SnWS3Se (C2/m)

SnWS3Se was built from SnMoS3Se (C2/m; itself made from MoS2 by substitution) by replacing Mo by W.

Method
VASP relaxed the cell in r2SCAN+D3(BJ), with PBE PAW potentials (S, Se, Sn_d, W_sv), a 450 eV cutoff, Gaussian smearing of 0.1 eV. That geometry also served for SG4 (VASP). A copy was also relaxed with rev-vdW-DF2 (VASP).

Computing times, on virtual CPUs of a shared Intel Xeon server
Method | k-points | One run
r2SCAN+D3(BJ) (VASP) | 8×5×8 | 3.6 min on 16 CPUs
rev-vdW-DF2 (VASP) | 8×5×8 | 2.2 min on 12 CPUs
SG4 (VASP) | 8×5×8 | 6.1 min on 4 CPUs
One run is the wall time to compute the 12-atom cell from scratch, at fixed geometry with those k-points, plus any analysis of its bands, orbitals and charges, which differs between methods.

The formation energy's elemental references include the S8 molecule. SG4 is a GGA for solids, built on the semiclassical atom's expansion to fourth order. The density of states is a broadened average over interpolated bands, and can be 20% or more from the value at the Fermi level itself.

Structure
The crystal is monoclinic (C2/m). Its primitive cell in extended XYZ format, in Å:
12
Lattice="0 3.4022 0 -1.2416 0 6.197 12.4208 -1.7011 -0.6006" pbc="T T T"
S 10.101 1.701 2.985
S 7.071 1.701 2.318
S 3.445 1.701 5.884
S 1.078 0 2.612
S 7.734 0 -0.287
S 4.108 0 3.278
Se 0.365 1.701 5.326
Se 10.814 0 0.27
W 2.163 0 4.711
W 9.016 1.701 0.885
Sn 8.294 0 3.884
Sn 2.885 1.701 1.712

Properties
Formation energy (eV/atom): r2SCAN+D3(BJ) gives −0.372, rev-vdW-DF2 gives −0.373
Volume per atom (Å³): r2SCAN+D3(BJ) gives 21.61, rev-vdW-DF2 gives 21.66
Density of states within 0.4 eV of E_F (states/eV per atom): r2SCAN+D3(BJ) gives 0.32, rev-vdW-DF2 gives 0.43, SG4 gives 0.43

It has no band gap in r2SCAN+D3(BJ), and the states at the Fermi level are mainly W d and S p.